Ag6SbBi (P-6m2)

Ag6SbBi was derived from Na6SbBi (P-6m2; itself made from Na3Bi by substitution) by replacing Na by Ag.

Structure relaxed by PBE in a DFT program. Relaxed separately: the machine-learned potential PET-MAD-S 1.6.

Computing times, on virtual CPUs of a shared Intel Xeon (Granite Rapids) server
Method | k-points | One run
PBE | 8×8×4 | 2.4 min on 1 CPU
r2SCAN | 8×8×4 | 62 s on 1 CPU
PET-MAD-S 1.6 | n/a | under 1 s on 1 CPU
One run is the wall time to compute the 8-atom cell from scratch, at fixed geometry with those k-points, plus any analysis of its bands, orbitals and charges, which differs between methods.

A machine-learned potential finds that this structure, once disturbed, distorts and gains at least 73 meV per atom. The density of states is a broadened average over interpolated bands, and can be 20% or more from the value at the Fermi level itself. In a related crystal, the density of states at E_F still moved on a denser k-mesh.

Formation energy (eV/atom): PBE gives 0.137, PET-MAD-S 1.6 gives 0.161
Volume per atom (Å³): PBE gives 22.46, PET-MAD-S 1.6 gives 21.85
Density of states at E_F (states/eV per atom): PBE gives 0.22

It has no band gap in PBE.

At 0 K, PET-MAD-S 1.6 finds it unstable, with imaginary vibration at the zone centre (down to 47i cm⁻¹). In PBE it is unstable against its elements.

The crystal is hexagonal (P-6m2). Its primitive cell in extended XYZ format, in Å:
8
Lattice="4.2471 0 -2.452 -4.2471 0 -2.452 0 8.6277 0" pbc="T T T"
Ag -1.416 5.719 -2.452
Ag 1.416 1.467 -2.452
Ag 0 0 0
Ag 0 4.314 0
Ag -1.416 2.909 -2.452
Ag 1.416 7.16 -2.452
Sb 1.416 4.314 -2.452
Bi -1.416 0 -2.452